Crystal record: InGaS2 (R3m)

InGaS2 was derived from InGaSe2 (R3m; itself made from InSe by substitution) by replacing Se by S.

How was it computed?
The geometry is from PBE+D3(BJ) (our DFT code, 420 eV cutoff) under symmetry constraints. Single-point runs followed with G0W0@LDA (ABINIT). Values from the machine-learned potential PET-OMAD-S+D3(BJ) follow a separate relaxation.

Computing times, on virtual CPUs of a shared Intel Xeon (Granite Rapids) server
Method | k-points | One run
PBE+D3(BJ) (our DFT code) | 8×8×8 | 33 s on 1 CPU
r2SCAN+D3(BJ)-ATM (our DFT code) | 8×8×8 | 42 s on 1 CPU
HSE06@PBE (GPAW) | 5×5×5 | not given
G0W0@LDA (ABINIT) | 4×4×4 | not given
PET-OMAD-S+D3(BJ) | n/a | under 1 s on 1 CPU
One run is the wall time to compute the 4-atom cell from scratch, at fixed geometry with those k-points, plus any analysis of its bands, orbitals and charges, which differs between methods.

The G0W0@LDA gap is rough, as its k-mesh is coarse. The formation energy's elemental references include the S8 molecule.

Where are the atoms?
data_InGaS2
_symmetry_space_group_name_H-M 'R3m'
_symmetry_Int_Tables_number 160
_cell_length_a 3.726
_cell_length_b 3.726
_cell_length_c 23.647
_cell_angle_alpha 90
_cell_angle_beta 90
_cell_angle_gamma 120
loop_
_atom_site_label
_atom_site_fract_x
_atom_site_fract_y
_atom_site_fract_z
Ga1 0 0 0.1143
S1 0 0 0.6159
S2 0 0 0.8243
In1 0 0 0.0032

What does the calculation predict?
Band gap (eV): PBE+D3(BJ) gives 0.93, G0W0@LDA gives 1.84
Formation energy (eV/atom): PBE+D3(BJ) gives −0.636, PET-OMAD-S+D3(BJ) gives −0.632
Volume per atom (Å³): PBE+D3(BJ) gives 23.69, PET-OMAD-S+D3(BJ) gives 22.16
Bulk modulus (GPa): PBE+D3(BJ) gives 31, PET-OMAD-S+D3(BJ) gives 40
Harmonic-mean electron mass (m_e): PBE+D3(BJ) gives 0.162

In PBE+D3(BJ) the gap is direct; the valence edge is mainly S p. Local-orbital optB88-vdW in the program CP2K has no result, as it failed a test of convergence.

What is known of its stability?
At 0 K, PBE+D3(BJ) finds no imaginary vibration at the zone centre.